Orthorhombic Hf4N4SO from first principles

Hf4N4SO was built from Hf2N2O (C2/m) by replacing 50% of the O by S in an ordered pattern.

Our DFT code relaxed the cell in r2SCAN, with our DFT code's soft PAW datasets, plane waves to 500 eV, Gaussian smearing of 0.02 eV. That geometry also served for the hybrid HSE06 (our DFT code). A copy was also relaxed with PBEsol (our DFT code) and the machine-learned potential SevenNet-l3i5.

Computing times, on virtual CPUs of a shared AMD EPYC server
Method | k-points | One run
r2SCAN (our DFT code) | 5×5×5 | 46 s on 1 CPU
PBEsol (our DFT code) | 5×5×5 | 35 s on 1 CPU
r2SCAN (our DFT code, second run) | 5×5×5 | 32 s on 1 CPU
DD-r2SCANH (our DFT code) | 3×3×3 | 40 s on 2 CPUs
HSE06 (our DFT code) | 3×3×3 | 62 s on 1 CPU
HSE06+BSE (VASP) | 5×5×5 | not given
SevenNet-l3i5 | n/a | under 1 s on 1 CPU
One run is the wall time to compute the 10-atom cell from scratch, at fixed geometry with those k-points, plus any analysis of its bands, orbitals and charges, which differs between methods. One run of DD-r2SCANH (our DFT code) leaves out the run for its permittivity. Semilocal runs correct the energies, forces and stresses of HSE06 (our DFT code) for a coarse k-mesh, and a single run's time leaves them out. The time of a method with +BSE in its name includes its semilocal bands and screening, but not the run whose gap it borrows.

A machine-learned potential finds that this structure, once disturbed, distorts and gains at least 27 meV per atom. The formation energy's elemental references include the S8 molecule. The HSE06 k-mesh is coarse, which can put its gap about 0.05 eV off.

data_Hf4N4SO
_symmetry_space_group_name_H-M 'Cmmm'
_symmetry_Int_Tables_number 65
_cell_length_a 5.64
_cell_length_b 11.693
_cell_length_c 5.635
_cell_angle_alpha 90
_cell_angle_beta 90
_cell_angle_gamma 90
loop_
_atom_site_label
_atom_site_fract_x
_atom_site_fract_y
_atom_site_fract_z
N1 0.25 0.25 0.2565
S1 0 0 0
O1 0 0.5 0.5
Hf1 0 0.1962 0
Hf2 0 0.3274 0.5

At 0 K, r2SCAN finds it unstable, with imaginary vibration at the zone centre (down to 91i cm⁻¹).

Property | Method and value
Band gap (eV) | r2SCAN gives 1.84, HSE06 gives 2.53, PBEsol gives 1.32
Formation energy (eV/atom) | r2SCAN gives −2.053, PBEsol gives −1.866, SevenNet-l3i5 gives −1.901
Volume per atom (Å³) | r2SCAN gives 18.58, PBEsol gives 18.38, SevenNet-l3i5 gives 18.77
Bulk modulus (GPa) | PBEsol gives 149, SevenNet-l3i5 gives 124
Mean electronic permittivity | r2SCAN gives 5.41, PBEsol gives 6.08
Shear modulus (GPa) | PBEsol gives 36, SevenNet-l3i5 gives 31

In r2SCAN the gap is indirect; the valence edge is mainly N p; the conduction edge is mainly Hf d. Excitons were added by the Bethe-Salpeter equation (HSE06+BSE, in VASP), on r2SCAN bands moved rigidly to the gap of HSE06. The equation's k-mesh and limited bands can put its refractive index 5% off, or 10% near the absorption edge. HSE06's gap is often 1 to 3 eV too narrow in a wide-gap crystal, and about 1 eV in a thin film, which puts the excitons too low by as much, and an index up to 15% too high. In HSE06+BSE, the mean refractive index at 589 nm is 2.60.